Ca3LuNiO6 (R-3c)

The starting structure is that of Sr3SmRhO6 (R-3c), with Rh replaced by Ni, Sm replaced by Lu, and Sr replaced by Ca.

VASP relaxed the atoms and the lattice in PBE+U, with PBE PAW potentials (O, Ca_pv, Ni_pv, Lu_3), a 520 eV cutoff, Gaussian smearing of 0.05 eV, U = 6.2 eV on Ni d and 4×4×4 k-points along the computed cell's own vectors. r2SCAN was run once at that geometry, with no U, from the same starting spins. The spins are collinear and spin–orbit coupling is left out, so no moment has an orbital part. An atom's moment is the part within a sphere round it, so the atoms' moments needn't add up to the cell's. In a test, such moments on V to Ni lay typically 0.2 to 0.4 μB from measured ordered moments. In a test, a search of spin orders like the one below ended with antiparallel spins for three in four known antiferromagnets, and with parallel ones for seven in eight ferromagnets.

Computing times, on virtual CPUs of a shared Intel Xeon server
Method | k-points | Work | Runs | Total CPU time
PBE+U (VASP) | 4×4×4 | 1 cell of 22 atoms, relaxed | 8 | 5.6 h
r2SCAN (VASP) | 4×4×4 | 1 cell of 22 atoms, fixed geometry | 1 | 31 min
A total includes any relaxation, mostly from another method's geometry, and further runs for band edges, spin states, other properties or references, whose cells and meshes can differ.

A machine-learned potential finds that the relaxed structure, once disturbed, distorts and gains about 9 meV per atom or more. With the Lu_3 pseudopotential, Lu's bonds to O and F come out up to about 1% shorter than in all-electron runs with the same functional, and volumes up to 4% smaller. In a metal, r2SCAN tends to overstate moments. The PBE+U formation energy is against the pure elements, each relaxed by the same method but with no U on Ni. It includes the fitted corrections of Wang et al. (2021) that the Materials Project uses: −0.687 eV for each O and −2.541 eV for each Ni. In a test on known compounds, such values lay typically 0.05 eV per atom from measured enthalpies, and over 0.18 in one case of ten. It doesn't show whether the crystal is stable against other compounds.

Property | Method and value
Net spin moment of the 22-atom cell | PBE+U gives 2.00 μB, r2SCAN gives 2.00 μB
Formation energy | PBE+U gives −2.936 eV/atom
Volume | PBE+U gives 12.45 Å³ per atom

In PBE+U the state given has parallel spins, and no gap or one of under 0.1 eV. Its spins started with sizes of 1 μB on Ni. The crystal was first relaxed from a start with parallel spins, and one other pattern of signs was then tried at that geometry. The first state is the one given. The other had antiparallel spins that cancel, and lay 16 meV per atom of Ni above it. An order that wasn't tried may lie lower. The relaxation kept the symmetry of the atoms and their starting spins. Any distortions of under 0.02 Å were then averaged out.

The crystal is trigonal (R-3c). Its 22-atom cell in extended XYZ format, in Å:
22
Lattice="4.6642 2.6929 3.6344 -4.6642 2.6929 3.6344 0 -5.3857 3.6344" pbc="T T T"
O -3.064 2.926 4.855
O -1.002 -4.117 4.855
O 4.066 1.191 4.855
O 1.6 -0.233 4.231
O -0.598 1.502 4.231
O -1.002 -1.269 4.231
O 3.064 -2.926 6.048
O 1.002 4.117 6.048
O -4.066 -1.191 6.048
O -1.6 0.233 6.672
O 1.002 1.269 6.672
O 0.598 -1.502 6.672
Ca -2.939 0.295 4.543
Ca 1.725 2.398 4.543
Ca 1.214 -2.693 4.543
Ca 2.939 -0.295 6.36
Ca -1.214 2.693 6.36
Ca -1.725 -2.398 6.36
Ni 0 0 0
Ni 0 0 5.452
Lu 0 0 2.726
Lu 0 0 8.178

Spin moments in μB, in the same order of atoms:
PBE+U: −0.06 −0.06 −0.06 −0.06 −0.06 −0.06 −0.06 −0.06 −0.06 −0.06 −0.06 −0.06 0.01 0.01 0.01 0.01 0.01 0.01 1.44 1.44 0.01 0.01
r2SCAN: 0.00 0.00 0.00 0.00 0.00 0.00 0.00 0.00 0.00 0.00 0.00 0.00 0.01 0.01 0.01 0.01 0.01 0.01 0.99 0.99 0.00 0.00